Tetragonal In6GaP5As2 from first principles

The starting structure is that of InP (Fm-3m), with 2/7 of the P replaced by As and 1/7 of the In replaced by Ga in one ordered arrangement.

How was it computed?
Structure relaxed by r2SCAN in the program VASP. Relaxed separately: PBEsol (VASP) and the machine-learned potential PET-OMat-S.

Computing times, on virtual CPUs of a shared Intel Xeon server
Method | k-points | One run
r2SCAN (VASP) | 8×8×8 | 4.1 min on 16 CPUs
PBEsol (VASP) | 8×8×8 | 3.2 min on 12 CPUs
PET-OMat-S | n/a | under 1 s on 1 CPU
One run is the wall time to compute the 14-atom cell from scratch, at fixed geometry with those k-points, plus any analysis of its bands, orbitals and charges, which differs between methods.

The formation energy's elemental references include orthorhombic P. The density of states is a broadened average over interpolated bands, and can be 20% or more from the value at the Fermi level itself. A review of the runs doubts the density of states, as the average over energy may be far from the value at the Fermi level itself, and can even change the other way.

What does the calculation predict?
Formation energy (eV/atom): r2SCAN gives −0.080, PBEsol gives −0.019, PET-OMat-S gives 0.002
Volume per atom (Å³): r2SCAN gives 21.18, PBEsol gives 20.62, PET-OMat-S gives 21.96
Density of states within 0.4 eV of E_F (states/eV per atom): r2SCAN gives 0.41, PBEsol gives 0.44

It has no band gap in r2SCAN, and the states at the Fermi level are mainly P p and As p. The tight-binding model GFN1-xTB has no result, as it failed a test of convergence.

What is known of its stability?
At 0 K, PET-OMat-S finds a vibration that is very soft or unstable.

Where are the atoms?
data_In6GaP5As2
_symmetry_space_group_name_H-M 'I4mm'
_symmetry_Int_Tables_number 107
_cell_length_a 3.865
_cell_length_b 3.865
_cell_length_c 39.696
_cell_angle_alpha 90
_cell_angle_beta 90
_cell_angle_gamma 90
loop_
_atom_site_label
_atom_site_fract_x
_atom_site_fract_y
_atom_site_fract_z
P1 0 0 0.066
P2 0 0 0.6396
P3 0 0 0.2113
P4 0 0 0.7847
P5 0 0 0.9418
Ga1 0 0 0.0031
As1 0 0 0.3637
As2 0 0 0.5029
In1 0 0 0.5727
In2 0 0 0.1412
In3 0 0 0.7107
In4 0 0 0.279
In5 0 0 0.8511
In6 0 0 0.4321